Orthorhombic Mg2CdSnO4 from first principles

The starting structure is that of SnO (P4/nmm), with 1/2 of the Sn replaced by Mg and 1/4 of the Sn replaced by Cd in one ordered arrangement.

Method
VASP relaxed the cell in rev-vdW-DF2, with PBE PAW potentials (O, Mg, Cd, Sn_d), a 520 eV cutoff, Gaussian smearing of 0.1 eV. That geometry also served for SCAN (VASP).

Computing times, on virtual CPUs of a shared server
Method | k-points | One run
rev-vdW-DF2 (VASP) | 7×7×9 | 3.5 min on 1 CPU
SCAN (VASP) | 7×7×9 | 6.5 min on 2 CPUs
One run is the wall time to compute the 8-atom cell from scratch, at fixed geometry with those k-points, plus any analysis of its bands, orbitals and charges, which differs between methods.

A machine-learned potential finds that this structure, once disturbed, distorts and gains at least 200 meV per atom.

Structure
data_Mg2CdSnO4
_symmetry_space_group_name_H-M 'Pmm2'
_symmetry_Int_Tables_number 25
_cell_length_a 5.662
_cell_length_b 5.693
_cell_length_c 4.134
_cell_angle_alpha 90
_cell_angle_beta 90
_cell_angle_gamma 90
loop_
_atom_site_label
_atom_site_fract_x
_atom_site_fract_y
_atom_site_fract_z
O1 0.2556 0.2413 0.0004
Mg1 0.5 0 0.909
Mg2 0 0 0.0676
Cd1 0 0.5 0.7911
Sn1 0.5 0.5 0.2308

Properties
Property | Method and value
Band gap (eV) | rev-vdW-DF2 gives 0.19, SCAN gives 0.39
Formation energy (eV/atom) | rev-vdW-DF2 gives −1.757
Volume per atom (Å³) | rev-vdW-DF2 gives 16.66

Local-orbital vdW-DF in the program SIESTA disagrees on the volume per atom, giving 18.65 Å³.